Ta3NbPt5 (Imm2)

Ta3NbPt5 was built from Ta4Co5 (I4/mmm) by replacing Co by Pt, then replacing 25% of the Ta by Nb in an ordered pattern.

How was it computed?
The geometry is from r2SCAN (VASP, 450 eV cutoff) under symmetry constraints. Values from the machine-learned potential PET-OMat-S follow a separate relaxation.

Computing times, on virtual CPUs of a shared Intel Xeon server
Method | k-points | One run
r2SCAN (VASP) | 8×8×8 | not given
r2SCAN (GPAW) | 8×8×8 | 9 min on 8 CPUs
PET-OMat-S | n/a | under 1 s on 1 CPU
One run is the wall time to compute the 9-atom cell from scratch, at fixed geometry with those k-points, plus any analysis of its bands, orbitals and charges, which differs between methods.

The density of states is a broadened average over interpolated bands, and can be 20% or more from the value at the Fermi level itself. The k-mesh alone can make changes of about 3% in the density of states, so its trend here is hardly resolved.

Where are the atoms?
The crystal is orthorhombic (Imm2). Its primitive cell in extended XYZ format, in Å:
9
Lattice="-4.3535 4.3743 1.9269 4.3535 -4.3743 1.9269 4.3535 4.3743 -1.9269" pbc="T T T"
Pt 0.02 0 0
Pt 2.875 2.928 0
Pt 1.468 1.506 1.927
Pt 5.821 2.868 0
Pt 2.875 5.82 0
Nb 2.862 0 0
Ta 5.879 0 0
Ta 4.338 -1.54 1.927
Ta 4.338 1.54 1.927

What does the calculation predict?
Method | Formation energy (eV/atom) | Volume per atom (Å³) | Bulk modulus (GPa) | Density of states within 0.4 eV of E_F (states/eV per atom)
r2SCAN | −0.548 | 16.31 | n/a | 0.85
PET-OMat-S | −0.536 | 16.57 | 223 | n/a

It has no band gap in r2SCAN, and the states at the Fermi level are mainly Pt d and Ta d.

What is known of its stability?
At 0 K, PET-OMat-S finds no imaginary vibration in a supercell of 72 atoms.